TaCoAgAl (F-43m)

This crystal was built from TaRuAgAl (F-43m; itself made from TaRu2Al by substitution) by replacing Ru by Co.

VASP relaxed the cell in r2SCAN, with PBE PAW potentials (Al, Co, Ag, Ta_pv), a 500 eV cutoff, Gaussian smearing of 0.1 eV. A copy was also relaxed with PBEsol (Quantum ESPRESSO), the machine-learned potential MACE-MPA-0 and LDA (VASP).

Computing times, on virtual CPUs of a shared Intel Xeon server
Method | k-points | One run
r2SCAN (VASP) | 11×11×11 | not given
r2SCAN (GPAW) | 11×11×11 | 2.3 min on 4 CPUs
PBEsol (Quantum ESPRESSO) | 11×11×11 | not given
LDA (VASP) | 11×11×11 | not given
SCAN (VASP) | 11×11×11 | not given
MACE-MPA-0 | n/a | under 1 s on 1 CPU
One run is the wall time to compute the 4-atom cell from scratch, at fixed geometry with those k-points, plus any analysis of its bands, orbitals and charges, which differs between methods.

The properties listed below are for a state with no moment on Co.

The crystal is cubic (F-43m). Its primitive cell in JSON:
{"lattice_angstrom": [[0.0, 3.0918, 3.0918], [3.0918, 0.0, 3.0918], [3.0918, 3.0918, 0.0]], "species": ["Al", "Co", "Ag", "Ta"], "fractional": [[0.5, 0.5, 0.5], [0.75, 0.75, 0.75], [0.25, 0.25, 0.25], [0.0, 0.0, 0.0]]}

Property | Method and value
Formation energy (eV/atom) | r2SCAN gives 0.073, PBEsol gives 0.001, MACE-MPA-0 gives 0.043, LDA gives −0.042
Volume per atom (Å³) | r2SCAN gives 14.78, PBEsol gives 14.58, MACE-MPA-0 gives 14.97, LDA gives 14.28

It has no band gap in r2SCAN.

At 0 K, MACE-MPA-0 finds it unstable against strain. In r2SCAN it is unstable against its elements.